Relaxed structures: Ti3Nb2N5

Films of Ti3Nb2N5 with (110) faces were cut to different thicknesses. Each has the bulk's composition, and bare surfaces. Indices refer to the conventional cell of the ordered crystal (I4/mmm). On the cubic axes of the simpler crystal in which Ti and Nb aren't told apart, (110) is of the type {100}. The in-plane lattice was held at the bulk's, and all atoms relaxed.

The (110) surface of Ti3Nb2N5 (I4/mmm), 4.3 Å film, relaxed in PBEsol (Quantum ESPRESSO):
20
Lattice="4.2775 0 0 -2.1388 10.7282 0 0 0 15.1392" pbc="T T F"
N 2.139 4.238 6.376
N 0 6.49 6.376
N 2.139 0 6.485
N 0 2.096 6.464
N 2.139 8.633 6.464
Ti 0 0 6.619
Ti 2.139 2.096 6.62
Nb 0 4.265 6.605
Nb 2.139 6.463 6.605
Ti 0 8.632 6.62
Ti 2.139 0 8.52
Ti 0 2.096 8.52
Nb 2.139 4.265 8.534
Nb 0 6.463 8.534
Ti 2.139 8.632 8.52
N 0 0 8.655
N 2.139 2.096 8.675
N 0 8.633 8.675
N 0 4.238 8.763
N 2.139 6.49 8.763

The (110) surface of Ti3Nb2N5 (I4/mmm), 6.4 Å film, relaxed in PBEsol (Quantum ESPRESSO):
30
Lattice="4.2775 0 0 -2.1388 10.7282 0 0 0 17.2784" pbc="T T F"
N 2.139 4.235 6.347
N 0 6.493 6.347
N 2.139 0 6.468
N 0 2.111 6.465
N 2.139 8.617 6.465
Nb 0 4.284 6.625
Nb 2.139 6.444 6.625
Ti 0 0 6.665
Ti 2.139 2.076 6.665
Ti 0 8.652 6.665
N 0 0 8.639
Ti 2.139 0 8.639
Ti 0 2.033 8.639
N 2.139 2.144 8.639
N 0 4.139 8.639
Nb 2.139 4.358 8.639
Nb 0 6.37 8.639
N 2.139 6.589 8.639
N 0 8.584 8.639
Ti 2.139 8.695 8.639
Ti 0 0 10.613
Ti 2.139 2.076 10.614
Ti 0 8.652 10.614
Nb 0 4.284 10.654
Nb 2.139 6.444 10.654
N 2.139 0 10.81
N 0 2.111 10.814
N 2.139 8.617 10.814
N 2.139 4.235 10.932
N 0 6.493 10.932

The (110) surface of Ti3Nb2N5 (I4/mmm), 8.6 Å film, relaxed in PBEsol (Quantum ESPRESSO):
40
Lattice="4.2775 0 0 -2.1388 10.7282 0 0 0 19.4176" pbc="T T F"
N 2.139 4.214 6.244
N 0 6.515 6.244
N 2.139 0 6.524
N 0 2.099 6.52
N 2.139 8.63 6.52
Nb 0 4.304 6.581
Nb 2.139 6.425 6.581
Ti 0 0 6.684
Ti 2.139 2.113 6.653
Ti 0 8.615 6.653
Nb 2.139 4.326 8.515
Nb 0 6.402 8.515
N 0 0 8.639
N 2.139 2.129 8.616
N 0 8.6 8.616
Ti 2.139 0 8.698
Ti 0 2.084 8.691
N 0 4.207 8.676
N 2.139 6.521 8.676
Ti 2.139 8.644 8.691
Ti 0 0 10.72
Ti 2.139 2.084 10.727
N 2.139 4.207 10.742
N 0 6.521 10.742
Ti 0 8.644 10.727
N 2.139 0 10.779
N 0 2.129 10.802
N 2.139 8.6 10.802
Nb 0 4.326 10.903
Nb 2.139 6.402 10.903
Ti 2.139 0 12.734
Ti 0 2.113 12.764
Nb 2.139 4.304 12.836
Nb 0 6.425 12.836
Ti 2.139 8.615 12.764
N 0 0 12.894
N 2.139 2.099 12.898
N 0 8.63 12.898
N 0 4.214 13.174
N 2.139 6.515 13.174
